Relaxed structures: YTiO3

In YTiO3, one Ti atom in 8 was replaced by Mo or W. All runs used one cell of 40 atoms, in which the atoms and the lattice relaxed.

YTiO3 (Pnma), spin-polarized, relaxed in PBE0-1/3:
{"group": "Pnma", "cell": {"a": 5.683, "b": 7.581, "c": 5.311}, "sites": [["O", "4c", 0.0443, 0.75, 0.1234], ["O", "8d", 0.1898, 0.5584, 0.691], ["Ti", "4a", 0, 0, 0], ["Y", "4c", 0.0735, 0.25, 0.4772]]}

Mo substituting for Ti in YTiO3 (Pnma), 1 in 8, spin-polarized, relaxed in r2SCAN:
{"group": "P-1", "cell": {"a": 7.794, "b": 7.837, "c": 9.279, "alpha": 112.79, "beta": 112.85, "gamma": 94.35}, "sites": [["Mo", "1a", 0, 0, 0], ["O", "2i", 0.0299, 0.3374, 0.5583], ["O", "2i", 0.0383, 0.0887, 0.2557], ["O", "2i", 0.0943, 0.2894, 0.0672], ["O", "2i", 0.163, 0.7104, 0.2491], ["O", "2i", 0.2213, 0.0278, 0.5584], ["O", "2i", 0.2227, 0.5285, 0.9419], ["O", "2i", 0.2812, 0.9671, 0.0591], ["O", "2i", 0.2833, 0.4752, 0.447], ["O", "2i", 0.3348, 0.7923, 0.7501], ["O", "2i", 0.4131, 0.2208, 0.944], ["O", "2i", 0.4568, 0.4125, 0.7494], ["O", "2i", 0.4702, 0.1623, 0.4433], ["Ti", "1c", 0, 0.5, 0], ["Ti", "1d", 0.5, 0, 0], ["Ti", "1e", 0.5, 0.5, 0], ["Ti", "2i", 0.2495, 0.2497, 0.5], ["Ti", "2i", 0.2506, 0.7517, 0.5007], ["Y", "2i", 0.0742, 0.6464, 0.7481], ["Y", "2i", 0.1021, 0.1755, 0.75], ["Y", "2i", 0.4066, 0.3312, 0.2549], ["Y", "2i", 0.4258, 0.8495, 0.2516]]}

Mo substituting for Ti in YTiO3 (Pnma), 1 in 8, spin-polarized, relaxed in PBE0-1/3:
{"group": "P-1", "cell": {"a": 7.757, "b": 7.82, "c": 9.287, "alpha": 112.93, "beta": 112.94, "gamma": 93.89}, "sites": [["Mo", "1a", 0, 0, 0], ["O", "2i", 0.0288, 0.3387, 0.5597], ["O", "2i", 0.0393, 0.0891, 0.2563], ["O", "2i", 0.0934, 0.2903, 0.0714], ["O", "2i", 0.1647, 0.7137, 0.2512], ["O", "2i", 0.219, 0.5293, 0.9414], ["O", "2i", 0.2216, 0.0305, 0.5611], ["O", "2i", 0.2827, 0.9686, 0.0599], ["O", "2i", 0.2844, 0.4739, 0.4473], ["O", "2i", 0.3346, 0.7914, 0.75], ["O", "2i", 0.4116, 0.2233, 0.9441], ["O", "2i", 0.4574, 0.4123, 0.7495], ["O", "2i", 0.4709, 0.1609, 0.4417], ["Ti", "1c", 0, 0.5, 0], ["Ti", "1d", 0.5, 0, 0], ["Ti", "1e", 0.5, 0.5, 0], ["Ti", "2i", 0.2498, 0.25, 0.5008], ["Ti", "2i", 0.2507, 0.752, 0.5008], ["Y", "2i", 0.0746, 0.6467, 0.7471], ["Y", "2i", 0.1006, 0.1734, 0.7498], ["Y", "2i", 0.406, 0.3325, 0.2553], ["Y", "2i", 0.4241, 0.8502, 0.2511]]}

W substituting for Ti in YTiO3 (Pnma), 1 in 8, spin-polarized, relaxed in r2SCAN:
{"group": "P-1", "cell": {"a": 7.803, "b": 7.838, "c": 9.267, "alpha": 112.68, "beta": 112.88, "gamma": 94.58}, "sites": [["O", "2i", 0.0301, 0.3372, 0.5573], ["O", "2i", 0.0379, 0.0891, 0.2542], ["O", "2i", 0.0916, 0.2874, 0.0638], ["O", "2i", 0.1623, 0.7106, 0.2488], ["O", "2i", 0.2206, 0.0272, 0.5579], ["O", "2i", 0.2231, 0.5285, 0.942], ["O", "2i", 0.2783, 0.9654, 0.0574], ["O", "2i", 0.2832, 0.4757, 0.446], ["O", "2i", 0.3356, 0.7917, 0.7496], ["O", "2i", 0.4126, 0.2204, 0.9444], ["O", "2i", 0.4572, 0.4125, 0.7493], ["O", "2i", 0.4692, 0.1617, 0.443], ["Ti", "1c", 0, 0.5, 0], ["Ti", "1d", 0.5, 0, 0], ["Ti", "1e", 0.5, 0.5, 0], ["Ti", "2i", 0.2494, 0.2497, 0.4996], ["Ti", "2i", 0.2507, 0.7517, 0.5005], ["W", "1a", 0, 0, 0], ["Y", "2i", 0.0751, 0.6453, 0.7473], ["Y", "2i", 0.1024, 0.1755, 0.7494], ["Y", "2i", 0.406, 0.3302, 0.2546], ["Y", "2i", 0.4261, 0.8495, 0.2516]]}

W substituting for Ti in YTiO3 (Pnma), 1 in 8, spin-polarized, relaxed in PBEsol (doubtful):
{"group": "P-1", "cell": {"a": 7.729, "b": 7.757, "c": 9.155, "alpha": 112.52, "beta": 112.46, "gamma": 94.59}, "sites": [["O", "2i", 0.0245, 0.7257, 0.5618], ["O", "2i", 0.0266, 0.237, 0.9497], ["O", "2i", 0.0867, 0.5448, 0.252], ["O", "2i", 0.1648, 0.9663, 0.4387], ["O", "2i", 0.2148, 0.1666, 0.2549], ["O", "2i", 0.2258, 0.9144, 0.9513], ["O", "2i", 0.2832, 0.5848, 0.0562], ["O", "2i", 0.2916, 0.3363, 0.7505], ["O", "2i", 0.3343, 0.5333, 0.5583], ["O", "2i", 0.4086, 0.9569, 0.7477], ["O", "2i", 0.4695, 0.2726, 0.0568], ["O", "2i", 0.474, 0.7756, 0.4407], ["Ti", "1c", 0, 0.5, 0], ["Ti", "1d", 0.5, 0, 0], ["Ti", "1e", 0.5, 0.5, 0], ["Ti", "2i", 0.2486, 0.7513, 0.4999], ["Ti", "2i", 0.2518, 0.2497, 0.5008], ["W", "1a", 0, 0, 0], ["Y", "2i", 0.1494, 0.0762, 0.7557], ["Y", "2i", 0.1763, 0.5986, 0.7511], ["Y", "2i", 0.3272, 0.9005, 0.2476], ["Y", "2i", 0.3493, 0.4267, 0.2519]]}

W substituting for Ti in YTiO3 (Pnma), 1 in 8, spin-polarized, relaxed in PBE0-1/3:
{"group": "P-1", "cell": {"a": 7.756, "b": 7.817, "c": 9.297, "alpha": 112.82, "beta": 113.0, "gamma": 93.95}, "sites": [["O", "2i", 0.0287, 0.3386, 0.5587], ["O", "2i", 0.0394, 0.0899, 0.2566], ["O", "2i", 0.0914, 0.2923, 0.0746], ["O", "2i", 0.1659, 0.7158, 0.2537], ["O", "2i", 0.2167, 0.5269, 0.9397], ["O", "2i", 0.2213, 0.0307, 0.5612], ["O", "2i", 0.2817, 0.9659, 0.0571], ["O", "2i", 0.2855, 0.4745, 0.4485], ["O", "2i", 0.336, 0.7916, 0.7492], ["O", "2i", 0.411, 0.2238, 0.9442], ["O", "2i", 0.4585, 0.4121, 0.7497], ["O", "2i", 0.4689, 0.1599, 0.4404], ["Ti", "1c", 0, 0.5, 0], ["Ti", "1d", 0.5, 0, 0], ["Ti", "1e", 0.5, 0.5, 0], ["Ti", "2i", 0.25, 0.2504, 0.5011], ["Ti", "2i", 0.2514, 0.752, 0.5007], ["W", "1a", 0, 0, 0], ["Y", "2i", 0.0756, 0.6466, 0.7456], ["Y", "2i", 0.0996, 0.1723, 0.7482], ["Y", "2i", 0.4045, 0.3329, 0.2555], ["Y", "2i", 0.424, 0.8509, 0.2517]]}
